Relaxed structures: BaCaZnS3

In BaCaZnS3, one Zn atom in 6 was replaced by Ga, Cd or Hg. All runs used one cell of 36 atoms, in which the atoms and the lattice relaxed.

BaCaZnS3 (Cmcm), relaxed in r2SCAN+SOC:
{"group": "Cmcm", "cell": {"a": 4.081, "b": 13.662, "c": 10.606}, "sites": [["Ba", "4c", 0, 0.2537, 0.25], ["Ca", "4a", 0, 0, 0], ["S", "4c", 0, 0.0651, 0.75], ["S", "8f", 0, 0.3672, 0.5732], ["Zn", "4c", 0, 0.4653, 0.75]]}

BaCaZnS3 (Cmcm), relaxed in HSE06:
{"group": "Cmcm", "cell": {"a": 4.081, "b": 13.677, "c": 10.679}, "sites": [["Ba", "4c", 0, 0.2511, 0.25], ["Ca", "4a", 0, 0, 0], ["S", "4c", 0, 0.0677, 0.75], ["S", "8f", 0, 0.3683, 0.5748], ["Zn", "4c", 0, 0.4679, 0.75]]}

Ga substituting for Zn in BaCaZnS3 (Cmcm), 1 in 6, relaxed in r2SCAN:
{"group": "Amm2", "cell": {"a": 10.595, "b": 12.413, "c": 13.575}, "sites": [["Ba", "2a", 0, 0, 0.586], ["Ba", "2b", 0.5, 0, 0.0742], ["Ba", "4d", 0, 0.1661, 0.0864], ["Ba", "4e", 0.5, 0.1674, 0.5803], ["Ca", "4c", 0.2508, 0, 0.3316], ["Ca", "8f", 0.2497, 0.1707, 0.8341], ["Ga", "2b", 0.5, 0, 0.8131], ["S", "2a", 0, 0, 0.2679], ["S", "2b", 0.5, 0, 0.398], ["S", "4c", 0.1777, 0, 0.9645], ["S", "4c", 0.3293, 0, 0.7056], ["S", "4d", 0, 0.1672, 0.7679], ["S", "4e", 0.5, 0.1802, 0.8967], ["S", "8f", 0.1766, 0.1652, 0.4667], ["S", "8f", 0.3225, 0.1654, 0.1982], ["Zn", "2a", 0, 0, 0.8671], ["Zn", "4d", 0, 0.1653, 0.3679], ["Zn", "4e", 0.5, 0.1601, 0.2982]]}

Ga substituting for Zn in BaCaZnS3 (Cmcm), 1 in 6, relaxed in PBEsol:
{"group": "Amm2", "cell": {"a": 10.461, "b": 12.244, "c": 13.344}, "sites": [["Ba", "2a", 0, 0, 0.5859], ["Ba", "2b", 0.5, 0, 0.079], ["Ba", "4d", 0, 0.166, 0.0866], ["Ba", "4e", 0.5, 0.1684, 0.5789], ["Ca", "4c", 0.2501, 0, 0.3325], ["Ca", "8f", 0.2478, 0.1704, 0.8344], ["Ga", "2b", 0.5, 0, 0.8081], ["S", "2a", 0, 0, 0.2672], ["S", "2b", 0.5, 0, 0.3993], ["S", "4c", 0.1787, 0, 0.9664], ["S", "4c", 0.3277, 0, 0.7023], ["S", "4d", 0, 0.167, 0.7668], ["S", "4e", 0.5, 0.1712, 0.8973], ["S", "8f", 0.1777, 0.1656, 0.4687], ["S", "8f", 0.322, 0.1664, 0.1975], ["Zn", "2a", 0, 0, 0.8655], ["Zn", "4d", 0, 0.1655, 0.3663], ["Zn", "4e", 0.5, 0.1625, 0.2994]]}

Ga substituting for Zn in BaCaZnS3 (Cmcm), 1 in 6, relaxed in r2SCAN+SOC:
{"group": "Amm2", "cell": {"a": 10.595, "b": 12.414, "c": 13.575}, "sites": [["Ba", "2a", 0, 0, 0.586], ["Ba", "2b", 0.5, 0, 0.0741], ["Ba", "4d", 0, 0.1661, 0.0865], ["Ba", "4e", 0.5, 0.1674, 0.5803], ["Ca", "4c", 0.2508, 0, 0.3316], ["Ca", "8f", 0.2498, 0.1707, 0.8341], ["Ga", "2b", 0.5, 0, 0.8131], ["S", "2a", 0, 0, 0.2679], ["S", "2b", 0.5, 0, 0.3979], ["S", "4c", 0.1777, 0, 0.9645], ["S", "4c", 0.3293, 0, 0.7056], ["S", "4d", 0, 0.1672, 0.768], ["S", "4e", 0.5, 0.1802, 0.8966], ["S", "8f", 0.1766, 0.1652, 0.4667], ["S", "8f", 0.3225, 0.1654, 0.1982], ["Zn", "2a", 0, 0, 0.8671], ["Zn", "4d", 0, 0.1653, 0.3679], ["Zn", "4e", 0.5, 0.1602, 0.2981]]}

Ga substituting for Zn in BaCaZnS3 (Cmcm), 1 in 6, relaxed in HSE06:
{"group": "Amm2", "cell": {"a": 10.658, "b": 12.414, "c": 13.578}, "sites": [["Ba", "2a", 0, 0, 0.5834], ["Ba", "2b", 0.5, 0, 0.0763], ["Ba", "4d", 0, 0.1661, 0.0842], ["Ba", "4e", 0.5, 0.1678, 0.5817], ["Ca", "4c", 0.2509, 0, 0.3316], ["Ca", "8f", 0.2499, 0.1706, 0.8342], ["Ga", "2b", 0.5, 0, 0.8151], ["S", "2a", 0, 0, 0.2655], ["S", "2b", 0.5, 0, 0.4006], ["S", "4c", 0.1763, 0, 0.9639], ["S", "4c", 0.3317, 0, 0.707], ["S", "4d", 0, 0.1671, 0.7656], ["S", "4e", 0.5, 0.179, 0.899], ["S", "8f", 0.1752, 0.1653, 0.4659], ["S", "8f", 0.3239, 0.1655, 0.1992], ["Zn", "2a", 0, 0, 0.8648], ["Zn", "4d", 0, 0.1655, 0.3655], ["Zn", "4e", 0.5, 0.1603, 0.3001]]}

Cd substituting for Zn in BaCaZnS3 (Cmcm), 1 in 6, relaxed in r2SCAN:
{"group": "Amm2", "cell": {"a": 10.615, "b": 12.308, "c": 13.714}, "sites": [["Ba", "2a", 0, 0, 0.5876], ["Ba", "2b", 0.5, 0, 0.0812], ["Ba", "4d", 0, 0.1668, 0.0857], ["Ba", "4e", 0.5, 0.165, 0.5815], ["Ca", "4c", 0.2495, 0, 0.3336], ["Ca", "8f", 0.2486, 0.1686, 0.8329], ["Cd", "2b", 0.5, 0, 0.8039], ["S", "2a", 0, 0, 0.267], ["S", "2b", 0.5, 0, 0.3992], ["S", "4c", 0.1772, 0, 0.964], ["S", "4c", 0.3116, 0, 0.6955], ["S", "4d", 0, 0.1677, 0.7678], ["S", "4e", 0.5, 0.1763, 0.904], ["S", "8f", 0.176, 0.1664, 0.4652], ["S", "8f", 0.3239, 0.1662, 0.201], ["Zn", "2a", 0, 0, 0.8664], ["Zn", "4d", 0, 0.1657, 0.3672], ["Zn", "4e", 0.5, 0.1639, 0.2997]]}

Cd substituting for Zn in BaCaZnS3 (Cmcm), 1 in 6, relaxed in PBEsol:
{"group": "Amm2", "cell": {"a": 10.472, "b": 12.151, "c": 13.499}, "sites": [["Ba", "2a", 0, 0, 0.5871], ["Ba", "2b", 0.5, 0, 0.0813], ["Ba", "4d", 0, 0.1667, 0.0853], ["Ba", "4e", 0.5, 0.1649, 0.5821], ["Ca", "4c", 0.2496, 0, 0.3336], ["Ca", "8f", 0.2487, 0.1685, 0.833], ["Cd", "2b", 0.5, 0, 0.8038], ["S", "2a", 0, 0, 0.2656], ["S", "2b", 0.5, 0, 0.4008], ["S", "4c", 0.1782, 0, 0.9657], ["S", "4c", 0.3106, 0, 0.6939], ["S", "4d", 0, 0.1677, 0.7663], ["S", "4e", 0.5, 0.1761, 0.9055], ["S", "8f", 0.1772, 0.1664, 0.4669], ["S", "8f", 0.3228, 0.1662, 0.1994], ["Zn", "2a", 0, 0, 0.8658], ["Zn", "4d", 0, 0.1658, 0.3667], ["Zn", "4e", 0.5, 0.1639, 0.3001]]}

Cd substituting for Zn in BaCaZnS3 (Cmcm), 1 in 6, relaxed in r2SCAN+SOC:
{"group": "Amm2", "cell": {"a": 10.615, "b": 12.308, "c": 13.713}, "sites": [["Ba", "2a", 0, 0, 0.5877], ["Ba", "2b", 0.5, 0, 0.0812], ["Ba", "4d", 0, 0.1668, 0.0858], ["Ba", "4e", 0.5, 0.165, 0.5815], ["Ca", "4c", 0.2495, 0, 0.3336], ["Ca", "8f", 0.2486, 0.1686, 0.8329], ["Cd", "2b", 0.5, 0, 0.8038], ["S", "2a", 0, 0, 0.2671], ["S", "2b", 0.5, 0, 0.3992], ["S", "4c", 0.1772, 0, 0.964], ["S", "4c", 0.3116, 0, 0.6955], ["S", "4d", 0, 0.1677, 0.7678], ["S", "4e", 0.5, 0.1763, 0.904], ["S", "8f", 0.176, 0.1664, 0.4652], ["S", "8f", 0.3239, 0.1662, 0.201], ["Zn", "2a", 0, 0, 0.8664], ["Zn", "4d", 0, 0.1657, 0.3673], ["Zn", "4e", 0.5, 0.1639, 0.2997]]}

Cd substituting for Zn in BaCaZnS3 (Cmcm), 1 in 6, relaxed in HSE06:
{"group": "Amm2", "cell": {"a": 10.694, "b": 12.303, "c": 13.728}, "sites": [["Ba", "2a", 0, 0, 0.5851], ["Ba", "2b", 0.5, 0, 0.0842], ["Ba", "4d", 0, 0.1668, 0.0831], ["Ba", "4e", 0.5, 0.1652, 0.5838], ["Ca", "4c", 0.2496, 0, 0.3337], ["Ca", "8f", 0.2485, 0.1685, 0.8328], ["Cd", "2b", 0.5, 0, 0.8061], ["S", "2a", 0, 0, 0.2645], ["S", "2b", 0.5, 0, 0.4018], ["S", "4c", 0.1754, 0, 0.963], ["S", "4c", 0.3142, 0, 0.6967], ["S", "4d", 0, 0.1677, 0.7652], ["S", "4e", 0.5, 0.1756, 0.9065], ["S", "8f", 0.1743, 0.1665, 0.4642], ["S", "8f", 0.3256, 0.1662, 0.2023], ["Zn", "2a", 0, 0, 0.8638], ["Zn", "4d", 0, 0.1657, 0.3646], ["Zn", "4e", 0.5, 0.1642, 0.3024]]}

Hg substituting for Zn in BaCaZnS3 (Cmcm), 1 in 6, relaxed in r2SCAN:
{"group": "Amm2", "cell": {"a": 10.616, "b": 12.309, "c": 13.708}, "sites": [["Ba", "2a", 0, 0, 0.5873], ["Ba", "2b", 0.5, 0, 0.0794], ["Ba", "4d", 0, 0.1669, 0.0861], ["Ba", "4e", 0.5, 0.1649, 0.5821], ["Ca", "4c", 0.2496, 0, 0.3336], ["Ca", "8f", 0.2493, 0.1683, 0.8334], ["Hg", "2b", 0.5, 0, 0.8007], ["S", "2a", 0, 0, 0.2672], ["S", "2b", 0.5, 0, 0.3996], ["S", "4c", 0.1771, 0, 0.9644], ["S", "4c", 0.3083, 0, 0.6937], ["S", "4d", 0, 0.1676, 0.7682], ["S", "4e", 0.5, 0.178, 0.9049], ["S", "8f", 0.176, 0.1664, 0.4653], ["S", "8f", 0.324, 0.1663, 0.2011], ["Zn", "2a", 0, 0, 0.8666], ["Zn", "4d", 0, 0.166, 0.3673], ["Zn", "4e", 0.5, 0.1632, 0.2997]]}

Hg substituting for Zn in BaCaZnS3 (Cmcm), 1 in 6, relaxed in PBEsol:
{"group": "Amm2", "cell": {"a": 10.473, "b": 12.15, "c": 13.493}, "sites": [["Ba", "2a", 0, 0, 0.5868], ["Ba", "2b", 0.5, 0, 0.0798], ["Ba", "4d", 0, 0.1668, 0.0856], ["Ba", "4e", 0.5, 0.1648, 0.5826], ["Ca", "4c", 0.2496, 0, 0.3335], ["Ca", "8f", 0.2494, 0.1681, 0.8334], ["Hg", "2b", 0.5, 0, 0.8014], ["S", "2a", 0, 0, 0.2657], ["S", "2b", 0.5, 0, 0.4012], ["S", "4c", 0.1781, 0, 0.9662], ["S", "4c", 0.3075, 0, 0.6921], ["S", "4d", 0, 0.1675, 0.7666], ["S", "4e", 0.5, 0.1776, 0.9064], ["S", "8f", 0.1772, 0.1664, 0.467], ["S", "8f", 0.3229, 0.1664, 0.1994], ["Zn", "2a", 0, 0, 0.8661], ["Zn", "4d", 0, 0.166, 0.3668], ["Zn", "4e", 0.5, 0.1633, 0.3001]]}

Hg substituting for Zn in BaCaZnS3 (Cmcm), 1 in 6, relaxed in r2SCAN+SOC:
{"group": "Amm2", "cell": {"a": 10.616, "b": 12.304, "c": 13.704}, "sites": [["Ba", "2a", 0, 0, 0.5872], ["Ba", "2b", 0.5, 0, 0.0793], ["Ba", "4d", 0, 0.1669, 0.0861], ["Ba", "4e", 0.5, 0.165, 0.5821], ["Ca", "4c", 0.2496, 0, 0.3335], ["Ca", "8f", 0.2494, 0.1681, 0.8334], ["Hg", "2b", 0.5, 0, 0.8006], ["S", "2a", 0, 0, 0.2673], ["S", "2b", 0.5, 0, 0.3995], ["S", "4c", 0.1771, 0, 0.9646], ["S", "4c", 0.3087, 0, 0.6939], ["S", "4d", 0, 0.1675, 0.7682], ["S", "4e", 0.5, 0.1776, 0.9047], ["S", "8f", 0.1761, 0.1664, 0.4654], ["S", "8f", 0.324, 0.1664, 0.201], ["Zn", "2a", 0, 0, 0.8667], ["Zn", "4d", 0, 0.166, 0.3674], ["Zn", "4e", 0.5, 0.1632, 0.2996]]}

Hg substituting for Zn in BaCaZnS3 (Cmcm), 1 in 6, relaxed in HSE06:
{"group": "Amm2", "cell": {"a": 10.694, "b": 12.301, "c": 13.721}, "sites": [["Ba", "2a", 0, 0, 0.5848], ["Ba", "2b", 0.5, 0, 0.0825], ["Ba", "4d", 0, 0.1668, 0.0834], ["Ba", "4e", 0.5, 0.1652, 0.5843], ["Ca", "4c", 0.2496, 0, 0.3336], ["Ca", "8f", 0.2492, 0.1681, 0.8333], ["Hg", "2b", 0.5, 0, 0.8032], ["S", "2a", 0, 0, 0.2647], ["S", "2b", 0.5, 0, 0.4021], ["S", "4c", 0.1753, 0, 0.9634], ["S", "4c", 0.3114, 0, 0.6951], ["S", "4d", 0, 0.1675, 0.7655], ["S", "4e", 0.5, 0.1768, 0.9072], ["S", "8f", 0.1744, 0.1665, 0.4643], ["S", "8f", 0.3256, 0.1664, 0.2023], ["Zn", "2a", 0, 0, 0.8641], ["Zn", "4d", 0, 0.166, 0.3647], ["Zn", "4e", 0.5, 0.1636, 0.3024]]}
